Computed properties of PbGeTe6 (P4/mmm)

This crystal was built from PbTe3 (P4/mmm) by replacing 50% of the Pb by Ge in an ordered pattern.

We optimised the atoms and lattice with plane-wave r2SCAN in VASP, keeping the symmetry. We then ran the hybrid HSE06 (VASP) on the result. For comparison we relaxed it with PBEsol (GPAW) and the machine-learned potential MACE-MPA-0.

Computing times, on virtual CPUs of a shared AMD EPYC server
Method | k-points | One run
r2SCAN (VASP) | 6×6×6 | not given
r2SCAN (GPAW) | 6×6×6 | 4.9 min on 8 CPUs
PBEsol (GPAW) | 6×6×6 | 5.4 min on 2 CPUs
TM (VASP) | 6×6×6 | not given
r2SCAN+rVV10 (VASP) | 6×6×6 | not given
HSE06 (VASP) | 6×6×6 | not given
MACE-MPA-0 | n/a | under 1 s on 1 CPU
One run is the wall time to compute the 8-atom cell from scratch, at fixed geometry with those k-points, plus any analysis of its bands, orbitals and charges, which differs between methods. HSE06 (VASP) takes its exact exchange from every second k-point along each axis.

A machine-learned potential finds that this structure, once disturbed, distorts and gains at least 6 meV per atom. HSE06 tends to make a metal's bands too wide and its moments too large, so a GGA is often nearer to measurement. The density of states is a broadened average over interpolated bands, and can be 20% or more from the value at the Fermi level itself. The k-mesh alone can make changes of about 3% in the density of states, so its trend here is hardly resolved.

The crystal is tetragonal (P4/mmm). Its primitive cell in extended XYZ format, in Å:
8
Lattice="0 -4.4664 4.4664 0 4.4664 4.4664 -6.3693 0 0" pbc="T T T"
Te -3.185 0 0
Te -3.185 0 4.466
Te 0 2.233 2.233
Te 0 -2.233 2.233
Te -3.185 2.233 2.233
Te -3.185 -2.233 2.233
Ge 0 0 0
Pb 0 0 4.466

Method | Formation energy (eV/atom) | Volume per atom (Å³) | Bulk modulus (GPa) | Density of states at E_F (states/eV per atom)
r2SCAN | −0.029 | 31.76 | n/a | 0.38
HSE06 | n/a | n/a | n/a | 0.31
PBEsol | −0.052 | 30.36 | n/a | 0.40
MACE-MPA-0 | −0.090 | 32.12 | 41 | n/a

It has no band gap in r2SCAN, and the states at the Fermi level are mainly Te p. It has none in HSE06 either.

At 0 K, MACE-MPA-0 finds it unstable, with imaginary vibration at the zone centre (down to 90i cm⁻¹).